Relaxed structures: Si9Ge3N16

One point defect at a time was put into Si9Ge3N16: N vacancy (site 3 of 16); N vacancy (site 5 of 16); Ge-on-Si antisite (site 9 of 9). The perfect cell has 28 atoms. Its lattice was held, and the atoms relaxed.

A neutral N vacancy (site 3 of 16) in Si9Ge3N16 (P1), 28-atom cell, spin-polarized, relaxed in PBE:
27
Lattice="-0.0344 -0.0146 5.7397 3.9475 -6.8702 0 7.9438 0 0" pbc="T T T"
N 7.865 -4.579 0.868
Ge 9.566 -3.917 1.115
Si 6.515 -3.518 1.125
Si 7.71 -6.287 1.194
N 5.202 -4.646 1.306
N 1.231 -2.088 1.269
N 9.363 -6.803 1.431
N 6.892 -6.592 2.74
N 10.235 -4.547 2.743
N 6.693 -2.667 2.66
Si 8.218 -1.773 2.738
Ge 5.248 -5.749 2.795
N 7.83 -0.079 2.824
Si 10.157 -6.295 2.876
N 3.925 -2.297 3.765
Si 2.564 -3.378 3.989
Si 5.551 -2.938 3.994
N 9.134 -2.284 4.141
Si 3.602 -0.602 4.104
N 5.207 -4.634 4.248
N 5.298 -0.02 4.236
N 2.776 -4.254 5.491
N 6.2 -2.427 5.545
Si 1.388 -1.161 5.51
N 4.057 -6.834 5.628
Si 4.288 -5.112 5.639
Ge 6.281 -0.582 5.706

A neutral N vacancy (site 5 of 16) in Si9Ge3N16 (P1), 28-atom cell, spin-polarized, relaxed in PBE:
27
Lattice="-0.0344 -0.0146 5.7397 3.9475 -6.8702 0 7.9438 0 0" pbc="T T T"
N 7.837 -4.609 0.81
Si 7.71 -6.324 1.121
Ge 9.524 -3.902 1.095
Si 6.501 -3.542 1.135
N 5.186 -4.682 1.335
N 9.061 -2.062 1.309
N 9.354 -6.783 1.392
N 6.909 -6.652 2.657
N 6.714 -2.727 2.707
Si 10.145 -6.247 2.835
Ge 5.291 -5.786 2.804
N 10.154 -4.485 2.758
Si 8.183 -1.76 2.811
N 7.822 -0.05 2.842
N 3.946 -2.317 3.685
Si 2.567 -3.327 4.008
Si 5.533 -2.985 4.007
Si 3.754 -0.608 3.986
N 5.202 -4.685 4.246
N 1.257 -2.102 4.214
N 5.368 -0.025 4.186
N 2.805 -4.259 5.498
Si 4.325 -5.19 5.648
N 6.082 -2.482 5.576
N 2.959 -0.368 5.554
Si 1.331 -1.025 5.653
Ge 6.364 -0.613 5.692

A neutral Ge-on-Si antisite (site 9 of 9) in Si9Ge3N16 (P1), 28-atom cell, relaxed in PBE:
28
Lattice="-0.0344 -0.0146 5.7397 3.9475 -6.8702 0 7.9438 0 0" pbc="T T T"
N 7.839 -4.612 0.832
Si 7.682 -6.311 1.132
Ge 9.537 -3.958 1.124
Si 6.521 -3.521 1.137
N 5.198 -4.64 1.321
N 9.333 -6.785 1.4
N 9.115 -2.183 1.406
N 6.876 -6.642 2.653
N 10.239 -4.545 2.745
N 6.701 -2.701 2.696
Si 10.192 -6.285 2.827
Ge 5.256 -5.752 2.803
Si 8.197 -1.79 2.82
N 7.846 -0.088 2.83
N 3.956 -2.301 3.688
Si 2.586 -3.35 3.977
Si 5.548 -2.964 3.998
Si 3.739 -0.592 3.966
N 9.194 -2.232 4.166
N 5.36 -0.012 4.169
N 5.194 -4.649 4.262
N 2.778 -4.187 5.501
N 6.193 -2.43 5.55
N 2.984 -0.315 5.531
N 3.947 -6.772 5.68
Si 4.26 -5.079 5.661
Ge 1.342 -1.146 5.675
Ge 6.239 -0.583 5.686
